Relaxed structures: SiO2

One point defect at a time was put into SiO2: Si vacancy (site 3 of 3); Fe interstitial. The perfect cell has 48 atoms. Its lattice was held, and the atoms relaxed.

SiO2 (P1), relaxed in r2SCAN+rVV10:
48
Lattice="6.0477 3.5358 -6.3315 -6.4393 6.8841 0.5368 7.072 3.3862 5.6057" pbc="T T T"
O 5.353 4.973 -5.587
Si 1.915 8.896 -4.976
O 0.7 9.951 -4.87
Si 5.722 6.308 -4.783
O 4.439 6.849 -3.992
O 6.914 6.051 -3.707
O 2.56 8.616 -3.504
O 2.024 6.042 -3.391
O -2.33 8.607 -3.188
Si 3.162 7.159 -3.076
Si -1.727 7.15 -2.761
O 8.47 7.17 -1.846
O 3.58 7.16 -1.531
O -1.31 7.151 -1.215
Si 12.922 6.97 -0.626
O 6.801 5.915 -0.266
Si 8.032 6.96 -0.311
O 1.911 5.906 0.05
Si 3.142 6.951 0.005
O 5.251 12.809 -0.045
O 8.407 10.849 0.108
O 5.067 3.946 0.203
Si -1.747 6.941 0.321
O 7.535 8.35 0.334
O -2.979 5.896 0.365
O 3.517 10.84 0.424
O 0.177 3.936 0.519
O 9.321 6.443 0.515
O 2.646 8.341 0.65
Si 5.647 5.379 0.724
O 4.432 6.434 0.831
Si 4.097 12.273 0.945
Si 0.757 5.369 1.04
O -2.244 8.331 0.965
O -0.458 6.424 1.146
Si 7.904 9.684 1.138
Si 4.564 2.781 1.233
Si 3.015 9.675 1.454
O 6.621 10.226 1.929
O 3.281 3.323 2.023
O 6.291 5.1 2.196
O 1.731 10.216 2.244
O 1.402 5.09 2.512
O 4.206 9.418 2.53
Si 6.894 3.642 2.624
O -0.684 9.409 2.846
Si 2.004 3.633 2.94
O 7.312 3.643 4.169

A neutral Si vacancy (site 3 of 3) in SiO2 (P1), 48-atom cell, relaxed in HSE06:
47
Lattice="6.0553 3.5618 -6.3369 -6.4528 6.901 0.5133 7.1363 3.417 5.6667" pbc="T T T"
Si 5.808 3.818 -6.125
O 5.345 5.246 -5.492
Si 1.767 9 -4.908
Si 5.454 6.685 -4.75
O 0.59 10.105 -4.752
O 1.961 5.982 -3.608
O 4.432 6.805 -3.511
O 2.43 8.562 -3.47
O -2.35 8.581 -3.22
Si 2.948 7.087 -2.955
Si -1.744 7.109 -2.791
O 8.524 7.264 -2.076
O 2.934 6.914 -1.353
O -1.343 7.036 -1.237
Si 8.125 7.022 -0.515
O 6.958 5.898 -0.407
O 7.616 8.436 0.104
O 8.317 11.027 0.134
O 5.306 13.027 0.074
Si 3.17 6.867 0.243
O 5.249 3.897 0.287
Si -1.721 6.716 0.3
O -0.945 4.287 0.434
O -3.208 6.115 0.438
O 9.374 6.493 0.378
O 3.574 10.868 0.499
O 4.693 6.522 0.631
Si 5.84 5.385 0.651
O 2.721 8.316 0.797
O 2.236 5.624 0.851
O -0.697 5.602 1.002
Si 7.891 9.726 1.027
Si 4.146 12.337 0.969
O -1.541 8.108 1.096
Si 4.834 2.655 1.283
Si 3.067 9.697 1.541
O 3.35 2.891 1.863
O 6.625 10.167 1.913
O 6.484 5.22 2.143
O 0.854 3.33 2.2
O 2.542 5.432 2.259
O 1.825 10.255 2.392
O 4.255 9.416 2.597
Si 2.3 3.823 2.652
Si 7.013 3.802 2.763
O -0.593 9.588 3.049
O 7.334 3.922 4.336

A neutral Si vacancy (site 3 of 3) in SiO2 (P1), 48-atom cell, relaxed in PBEsol:
47
Lattice="6.075 3.5604 -6.352 -6.4691 6.9134 0.5274 7.1382 3.4199 5.6623" pbc="T T T"
Si 5.824 3.815 -6.135
O 5.335 5.24 -5.496
Si 1.774 9.011 -4.922
Si 5.459 6.684 -4.752
O 0.591 10.119 -4.734
O 1.974 5.97 -3.632
O 4.458 6.802 -3.484
O 2.445 8.575 -3.479
O -2.352 8.602 -3.205
Si 2.952 7.088 -2.965
Si -1.743 7.118 -2.791
O 8.565 7.258 -2.087
O 2.912 6.915 -1.356
O -1.321 7.04 -1.234
Si 8.139 7.024 -0.525
O 6.967 5.89 -0.43
O 7.605 8.444 0.076
O 8.325 11.04 0.093
O 5.305 13.029 0.05
Si 3.165 6.874 0.243
O 5.248 3.906 0.277
Si -1.724 6.724 0.306
O -0.977 4.282 0.434
O -3.23 6.141 0.422
O 9.388 6.507 0.389
O 3.572 10.877 0.482
Si 5.846 5.399 0.648
O 4.705 6.555 0.629
O 2.234 5.612 0.841
O 2.696 8.325 0.8
O -0.704 5.607 1.032
Si 7.899 9.739 1.002
Si 4.145 12.35 0.97
O -1.525 8.118 1.107
Si 4.844 2.658 1.283
Si 3.063 9.711 1.543
O 3.342 2.864 1.849
O 6.63 10.189 1.895
O 0.852 3.33 2.203
O 6.491 5.25 2.15
O 2.562 5.438 2.272
O 1.821 10.286 2.395
Si 2.308 3.818 2.65
O 4.257 9.411 2.603
Si 7.021 3.819 2.761
O -0.606 9.606 3.079
O 7.358 3.941 4.339

A neutral Si vacancy (site 3 of 3) in SiO2 (P1), 48-atom cell, relaxed in r2SCAN:
47
Lattice="6.0566 3.5472 -6.3356 -6.4504 6.8941 0.5289 7.1101 3.4062 5.6409" pbc="T T T"
Si 5.803 3.802 -6.116
O 5.317 5.219 -5.473
Si 1.769 8.989 -4.911
Si 5.44 6.66 -4.737
O 0.59 10.088 -4.726
O 1.968 5.965 -3.627
O 4.44 6.784 -3.48
O 2.441 8.547 -3.478
O -2.338 8.564 -3.198
Si 2.944 7.07 -2.956
Si -1.73 7.088 -2.779
O 8.537 7.224 -2.088
O 2.902 6.903 -1.354
O -1.311 7.004 -1.23
Si 8.112 6.996 -0.531
O 6.941 5.875 -0.431
O 7.587 8.413 0.068
O 8.29 11.008 0.096
O 5.283 12.984 0.055
Si 3.147 6.852 0.239
O 5.223 3.898 0.277
Si -1.717 6.705 0.305
O -0.979 4.265 0.438
O -3.216 6.126 0.426
O 9.354 6.475 0.38
O 3.549 10.838 0.491
Si 5.821 5.385 0.638
O 4.681 6.531 0.619
O 2.23 5.585 0.826
O 2.676 8.289 0.809
O -0.71 5.594 1.042
Si 7.867 9.704 0.989
Si 4.126 12.306 0.966
O -1.526 8.098 1.096
Si 4.822 2.649 1.271
Si 3.041 9.672 1.542
O 3.329 2.858 1.839
O 6.603 10.144 1.881
O 6.469 5.228 2.131
O 0.846 3.325 2.192
O 2.556 5.414 2.264
O 1.81 10.25 2.397
Si 2.298 3.802 2.64
O 4.237 9.385 2.59
Si 6.995 3.808 2.752
O -0.611 9.588 3.061
O 7.319 3.928 4.325

A neutral Si vacancy (site 3 of 3) in SiO2 (P1), 48-atom cell, relaxed in r2SCAN+rVV10:
47
Lattice="6.0477 3.5358 -6.3315 -6.4393 6.8841 0.5368 7.072 3.3862 5.6057" pbc="T T T"
Si 5.787 3.792 -6.104
O 5.274 5.193 -5.451
Si 1.766 8.979 -4.913
Si 5.415 6.635 -4.722
O 0.588 10.075 -4.706
O 1.971 5.949 -3.651
O 2.438 8.532 -3.484
O 4.437 6.769 -3.449
O -2.325 8.546 -3.182
Si 2.931 7.054 -2.957
Si -1.716 7.068 -2.774
O 8.54 7.176 -2.108
O 2.855 6.882 -1.359
O -1.281 6.976 -1.229
Si 8.087 6.965 -0.557
O 6.912 5.847 -0.462
O 7.546 8.386 0.015
O 8.246 10.983 0.049
O 5.25 12.933 0.023
Si 3.115 6.83 0.23
O 5.194 3.89 0.26
Si -1.706 6.688 0.303
O -1.005 4.245 0.447
O -3.215 6.132 0.416
O 9.318 6.452 0.372
O 3.516 10.801 0.473
Si 5.793 5.377 0.615
O 4.657 6.528 0.595
O 2.216 5.55 0.815
O 2.627 8.258 0.808
Si 7.828 9.675 0.938
Si 4.098 12.266 0.948
O -0.717 5.57 1.053
O -1.499 8.08 1.089
Si 4.805 2.638 1.253
Si 3.008 9.642 1.531
O 3.303 2.82 1.803
O 6.567 10.11 1.836
O 6.443 5.231 2.108
O 0.835 3.309 2.184
O 2.56 5.383 2.249
O 1.788 10.236 2.39
Si 2.293 3.772 2.62
O 4.209 9.346 2.571
Si 6.965 3.812 2.736
O -0.634 9.584 3.062
O 7.289 3.934 4.308

A neutral Fe interstitial in SiO2 (P1), 48-atom cell, spin-polarized, relaxed in HSE06:
49
Lattice="6.0553 3.5618 -6.3369 -6.4528 6.901 0.5133 7.1363 3.417 5.6667" pbc="T T T"
Si 5.863 3.605 -6.211
O 5.422 5.01 -5.572
Si 1.927 8.912 -4.974
O 0.705 9.961 -4.907
Si 5.755 6.349 -4.763
O 4.448 6.867 -3.999
O 6.933 6.105 -3.672
O -0.444 6.865 -3.673
O 2.552 8.628 -3.497
O 2.032 6.063 -3.387
O -2.357 8.622 -3.201
Si 3.174 7.179 -3.075
Si -1.741 7.168 -2.785
Fe 5.461 10.958 -2.332
O 8.471 7.225 -1.803
O 3.603 7.17 -1.532
O -1.354 7.169 -1.234
Si 8.073 7.011 -0.256
O 6.857 5.946 -0.19
Si 3.194 6.976 0.011
O 5.285 12.92 0.046
O 1.964 5.931 0.062
O 8.5 10.891 0.175
O 5.125 3.941 0.274
Si -1.732 6.945 0.311
O -2.963 5.91 0.398
O 7.6 8.397 0.408
O 0.218 3.94 0.539
O 3.53 10.911 0.493
O 9.364 6.492 0.563
O 2.733 8.376 0.661
Si 5.694 5.388 0.771
O 4.474 6.433 0.838
Si 0.808 5.375 1.034
O -2.186 8.347 0.971
Si 4.126 12.339 1.004
O -0.41 6.431 1.08
Si 7.976 9.736 1.202
Si 4.594 2.775 1.277
Si 3.068 9.706 1.488
O 3.324 3.285 2.098
O 6.328 5.082 2.245
O 1.765 10.191 2.296
O 1.466 5.094 2.498
O 4.267 9.463 2.552
Si 6.955 3.648 2.689
O -0.652 9.404 2.891
Si 2.029 3.642 2.981
O 7.332 3.663 4.239

A neutral Fe interstitial in SiO2 (P1), 48-atom cell, spin-polarized, relaxed in PBEsol:
49
Lattice="6.075 3.5604 -6.352 -6.4691 6.9134 0.5274 7.1382 3.4199 5.6623" pbc="T T T"
Si 5.896 3.596 -6.229
O 5.428 5.009 -5.601
Si 1.937 8.912 -4.968
O 0.714 9.974 -4.877
Si 5.771 6.348 -4.78
O 4.459 6.863 -4.008
O 6.957 6.088 -3.687
O -0.443 6.869 -3.676
O 2.565 8.635 -3.481
O 2.038 6.043 -3.38
O -2.35 8.64 -3.198
Si 3.183 7.171 -3.074
Si -1.743 7.173 -2.779
Fe 5.405 11.12 -2.416
O 8.507 7.22 -1.812
O 3.631 7.154 -1.527
O -1.341 7.174 -1.222
Si 8.09 7.004 -0.263
O 6.868 5.934 -0.206
Si 3.195 6.972 0.019
O 5.299 12.914 0.004
O 1.954 5.929 0.067
O 8.508 10.892 0.156
O 5.144 3.934 0.255
Si -1.749 6.958 0.326
O -2.977 5.904 0.397
O 7.594 8.393 0.398
O 0.202 3.956 0.535
O 3.552 10.908 0.457
O 9.39 6.491 0.562
O 2.717 8.381 0.655
Si 5.703 5.387 0.773
O 4.478 6.438 0.863
O -2.24 8.37 0.961
Si 4.139 12.343 0.986
Si 0.791 5.393 1.059
O -0.425 6.466 1.128
Si 7.985 9.736 1.196
Si 4.586 2.778 1.269
Si 3.072 9.717 1.476
O 3.324 3.332 2.084
O 6.33 5.093 2.263
O 1.756 10.227 2.265
O 1.437 5.117 2.539
O 4.26 9.462 2.565
Si 6.976 3.651 2.683
O -0.663 9.405 2.909
Si 2.021 3.652 2.986
O 7.389 3.66 4.232

A neutral Fe interstitial in SiO2 (P1), 48-atom cell, spin-polarized, relaxed in r2SCAN:
49
Lattice="6.0566 3.5472 -6.3356 -6.4504 6.8941 0.5289 7.1101 3.4062 5.6409" pbc="T T T"
Si 5.872 3.584 -6.209
O 5.416 4.991 -5.582
Si 1.928 8.886 -4.959
O 0.708 9.939 -4.873
Si 5.748 6.329 -4.77
O 4.44 6.847 -4.007
O 6.927 6.083 -3.677
O -0.441 6.859 -3.664
O 2.553 8.604 -3.48
O 2.03 6.035 -3.376
O -2.348 8.612 -3.185
Si 3.175 7.152 -3.068
Si -1.735 7.156 -2.77
Fe 5.415 11.033 -2.387
O 8.47 7.203 -1.807
O 3.621 7.135 -1.529
O -1.343 7.152 -1.219
Si 8.054 6.985 -0.265
O 6.841 5.915 -0.208
Si 3.187 6.953 0.009
O 5.266 12.882 0.02
O 1.952 5.912 0.054
O 8.475 10.857 0.156
O 5.113 3.922 0.259
Si -1.74 6.932 0.323
O -2.966 5.888 0.402
O 7.56 8.365 0.399
O 0.203 3.942 0.535
O 3.514 10.887 0.474
O 9.347 6.476 0.558
O 2.711 8.354 0.645
Si 5.681 5.37 0.763
O 4.461 6.416 0.851
Si 0.796 5.375 1.04
O -2.221 8.334 0.97
Si 4.109 12.313 0.991
O -0.417 6.437 1.107
Si 7.948 9.705 1.187
Si 4.569 2.763 1.263
Si 3.05 9.683 1.47
O 3.312 3.297 2.085
O 6.312 5.065 2.24
O 1.744 10.174 2.273
O 1.453 5.096 2.505
O 4.245 9.439 2.543
Si 6.947 3.631 2.672
O -0.668 9.377 2.895
Si 2.017 3.641 2.978
O 7.341 3.64 4.218

A neutral Fe interstitial in SiO2 (P1), 48-atom cell, spin-polarized, relaxed in r2SCAN+rVV10:
49
Lattice="6.0477 3.5358 -6.3315 -6.4393 6.8841 0.5368 7.072 3.3862 5.6057" pbc="T T T"
Si 5.864 3.569 -6.204
O 5.392 4.973 -5.585
Si 1.923 8.863 -4.951
Si 5.73 6.312 -4.779
O 0.706 9.918 -4.85
O 4.423 6.839 -4.023
O 6.905 6.064 -3.683
O -0.436 6.864 -3.657
O 2.544 8.585 -3.471
O 2.025 6.013 -3.37
O -2.342 8.606 -3.171
Si 3.169 7.132 -3.069
Si -1.728 7.149 -2.76
Fe 5.409 10.995 -2.394
O 8.45 7.185 -1.816
O 3.632 7.106 -1.536
O -1.332 7.141 -1.211
Si 8.017 6.959 -0.282
O 6.812 5.88 -0.236
O 1.937 5.889 0.029
Si 3.173 6.929 -0.004
O 5.23 12.838 -0.015
O 8.435 10.814 0.123
O 5.088 3.901 0.24
Si -1.746 6.914 0.324
O -2.966 5.864 0.394
O 7.498 8.329 0.382
O 3.483 10.86 0.447
O 0.195 3.932 0.519
O 9.31 6.46 0.548
O 2.68 8.329 0.62
Si 5.655 5.347 0.747
O 4.439 6.396 0.851
Si 0.787 5.363 1.027
O -2.249 8.307 0.971
Si 4.077 12.284 0.97
O -0.423 6.429 1.114
Si 4.544 2.747 1.248
Si 7.905 9.669 1.16
Si 3.024 9.656 1.444
O 3.296 3.293 2.073
O 6.285 5.045 2.224
O 1.72 10.15 2.245
O 1.443 5.09 2.493
O 4.218 9.409 2.515
Si 6.922 3.61 2.649
O -0.682 9.344 2.886
Si 2.003 3.635 2.966
O 7.328 3.616 4.19
